Relaxed structures: HfPtGe

One point defect at a time was put into HfPtGe: Ge-on-Pt antisite; Ge interstitial; H interstitial. The perfect cell has 24 atoms. Its lattice was held, and the atoms relaxed.

HfPtGe (Pnma), relaxed in r2SCAN+D3(BJ)+SOC:
{"group": "Pnma", "cell": {"a": 6.589, "b": 3.946, "c": 7.623}, "sites": [["Ge", "4c", 0.2495, 0.75, 0.6213], ["Hf", "4c", 0.0288, 0.25, 0.8173], ["Pt", "4c", 0.1438, 0.25, 0.4351]]}

A neutral Ge-on-Pt antisite in HfPtGe (Pnma), 24-atom cell, relaxed in r2SCAN:
24
Lattice="-6.628 -3.9656 0 6.628 -3.9656 0 0 -3.9656 7.6654" pbc="T T T"
Pt 4.321 -2.974 0.471
Ge 1.715 -6.94 0.843
Ge -2.008 -2.974 0.785
Ge 1.787 -2.974 0.924
Hf -0.161 -4.929 1.398
Hf -0.161 -1.02 1.398
Hf 3.191 -5.063 2.397
Hf -3.437 -4.851 2.397
Ge -1.661 -6.94 2.862
Pt 0.936 -6.94 3.234
Ge -1.432 -2.974 3.16
Pt 1.139 -2.974 3.331
Pt -0.975 -8.84 4.364
Pt -0.975 -5.039 4.364
Ge 1.598 -8.868 4.7
Ge 1.598 -5.011 4.7
Hf -3.161 -6.94 5.186
Hf 3.434 -6.94 5.239
Hf 0.143 -10.905 6.237
Hf 0.057 -6.94 6.351
Ge -1.83 -8.896 6.728
Ge -1.83 -4.983 6.728
Pt -4.458 -8.933 7.093
Pt 2.17 -8.913 7.093

A neutral Ge-on-Pt antisite in HfPtGe (Pnma), 24-atom cell, relaxed in PBEsol:
24
Lattice="-6.5775 -3.9483 0 6.5775 -3.9483 0 0 -3.9483 7.6353" pbc="T T T"
Pt 4.266 -2.961 0.467
Ge -2.024 -2.961 0.741
Ge 1.701 -6.91 0.851
Ge 1.744 -2.961 0.935
Hf -0.17 -4.917 1.395
Hf -0.17 -1.005 1.395
Hf 3.152 -5.033 2.388
Hf -3.426 -4.838 2.388
Ge -1.66 -6.91 2.852
Ge -1.451 -2.961 3.117
Pt 0.929 -6.91 3.242
Pt 1.102 -2.961 3.333
Pt -0.954 -8.808 4.328
Pt -0.954 -5.012 4.328
Ge 1.601 -8.836 4.695
Ge 1.601 -4.983 4.695
Hf -3.127 -6.91 5.175
Hf 3.422 -6.91 5.221
Hf 0.157 -10.858 6.214
Hf 0.074 -6.91 6.308
Ge -1.794 -8.867 6.689
Ge -1.794 -4.952 6.689
Pt -4.401 -8.903 7.088
Pt 2.177 -8.865 7.088

A neutral Ge interstitial in HfPtGe (Pnma), 24-atom cell, relaxed in r2SCAN:
25
Lattice="-6.628 -3.9656 0 6.628 -3.9656 0 0 -3.9656 7.6654" pbc="T T T"
Pt -2.258 -2.974 0.45
Pt 4.248 -2.974 0.541
Ge 1.569 -6.94 0.803
Ge 1.539 -2.974 0.825
Hf -0.209 -4.984 1.372
Hf -0.209 -0.965 1.372
Hf 3.131 -5.365 2.432
Hf -3.497 -4.549 2.432
Ge -3.529 -6.94 2.752
Ge -1.514 -2.974 2.941
Ge -1.199 -6.94 2.96
Pt 1.163 -6.94 3.349
Pt 0.821 -2.974 3.386
Pt -1.109 -8.932 4.389
Pt -1.109 -4.948 4.389
Ge 1.579 -8.928 4.836
Ge 1.579 -4.951 4.836
Hf -3.114 -6.94 5.309
Hf 3.451 -6.94 5.299
Hf 0.116 -10.905 6.248
Hf 0.129 -6.94 6.236
Ge -1.678 -8.953 6.772
Ge -1.678 -4.926 6.772
Pt -4.257 -8.93 7.212
Pt 2.371 -8.915 7.212

A neutral Ge interstitial in HfPtGe (Pnma), 24-atom cell, relaxed in PBEsol:
25
Lattice="-6.5775 -3.9483 0 6.5775 -3.9483 0 0 -3.9483 7.6353" pbc="T T T"
Pt -2.245 -2.961 0.44
Pt 4.213 -2.961 0.529
Ge 1.533 -6.91 0.825
Ge 1.535 -2.961 0.819
Hf -0.211 -4.947 1.37
Hf -0.211 -0.975 1.37
Hf 3.075 -5.343 2.417
Hf -3.502 -4.528 2.417
Ge -3.52 -6.91 2.754
Ge -1.215 -6.91 2.904
Ge -1.53 -2.961 2.914
Pt 1.11 -6.91 3.398
Pt 0.799 -2.961 3.395
Pt -1.062 -8.884 4.348
Pt -1.062 -4.935 4.348
Ge 1.59 -8.9 4.823
Ge 1.59 -4.919 4.823
Hf -3.075 -6.91 5.293
Hf 3.447 -6.91 5.273
Hf 0.125 -10.858 6.229
Hf 0.145 -6.91 6.213
Ge -1.654 -8.912 6.733
Ge -1.654 -4.907 6.733
Pt -4.218 -8.88 7.191
Pt 2.359 -8.888 7.191

A neutral H interstitial in HfPtGe (Pnma), 24-atom cell, relaxed in r2SCAN:
25
Lattice="-6.628 -3.9656 0 6.628 -3.9656 0 0 -3.9656 7.6654" pbc="T T T"
Pt -2.367 -2.974 0.494
Pt 4.27 -2.974 0.519
Ge 1.677 -6.94 0.91
Ge 1.644 -2.974 0.917
Hf -0.19 -4.948 1.374
Hf -0.19 -1.001 1.374
Hf -3.519 -5.028 2.452
Hf 3.11 -4.886 2.452
Ge -1.399 -6.94 2.856
Ge -1.727 -2.974 2.887
H -3.39 -6.94 3.279
Pt 1.108 -6.94 3.327
Pt 0.795 -2.974 3.314
Pt -1.043 -8.911 4.318
Pt -1.043 -4.968 4.318
Ge 1.599 -8.941 4.772
Ge 1.599 -4.938 4.772
Hf -3.154 -6.94 5.224
Hf 3.485 -6.94 5.246
Hf 0.165 -10.905 6.263
Hf 0.173 -6.94 6.257
Ge -1.679 -8.921 6.735
Ge -1.679 -4.958 6.735
Pt -4.269 -8.939 7.164
Pt 2.359 -8.907 7.164

A neutral H interstitial in HfPtGe (Pnma), 24-atom cell, relaxed in PBEsol:
25
Lattice="-6.5775 -3.9483 0 6.5775 -3.9483 0 0 -3.9483 7.6353" pbc="T T T"
Pt -2.349 -2.961 0.485
Pt 4.232 -2.961 0.502
Ge 1.655 -6.91 0.915
Ge 1.633 -2.961 0.917
Hf -0.195 -4.924 1.372
Hf -0.195 -0.998 1.372
Hf -3.496 -4.985 2.437
Hf 3.082 -4.886 2.437
Ge -1.43 -6.91 2.837
Ge -1.7 -2.961 2.877
H -3.408 -6.91 3.253
Pt 1.063 -6.91 3.325
Pt 0.822 -2.961 3.315
Pt -1.015 -8.87 4.29
Pt -1.015 -4.949 4.29
Ge 1.598 -8.896 4.76
Ge 1.598 -4.923 4.76
Hf -3.118 -6.91 5.208
Hf 3.465 -6.91 5.224
Hf 0.174 -10.858 6.238
Hf 0.177 -6.91 6.233
Ge -1.661 -8.884 6.702
Ge -1.661 -4.935 6.702
Pt -4.234 -8.893 7.149
Pt 2.344 -8.874 7.149

A neutral H interstitial in HfPtGe (Pnma), 24-atom cell, relaxed in r2SCAN+D3(BJ)+SOC:
25
Lattice="-6.5894 -3.9463 0 6.5894 -3.9463 0 0 -3.9463 7.6234" pbc="T T T"
Pt -2.353 -2.96 0.489
Pt 4.244 -2.96 0.512
Ge 1.664 -6.906 0.907
Ge 1.635 -2.96 0.915
Hf -0.19 -4.923 1.365
Hf -0.19 -0.997 1.365
Hf -3.499 -4.998 2.439
Hf 3.091 -4.868 2.439
Ge -1.403 -6.906 2.838
Ge -1.713 -2.96 2.871
H -3.37 -6.906 3.258
Pt 1.091 -6.906 3.311
Pt 0.8 -2.96 3.301
Pt -1.032 -8.867 4.292
Pt -1.032 -4.945 4.292
Ge 1.593 -8.897 4.748
Ge 1.593 -4.915 4.748
Hf -3.133 -6.906 5.195
Hf 3.465 -6.906 5.215
Hf 0.165 -10.852 6.231
Hf 0.173 -6.906 6.225
Ge -1.668 -8.878 6.695
Ge -1.668 -4.934 6.695
Pt -4.245 -8.893 7.128
Pt 2.344 -8.865 7.128
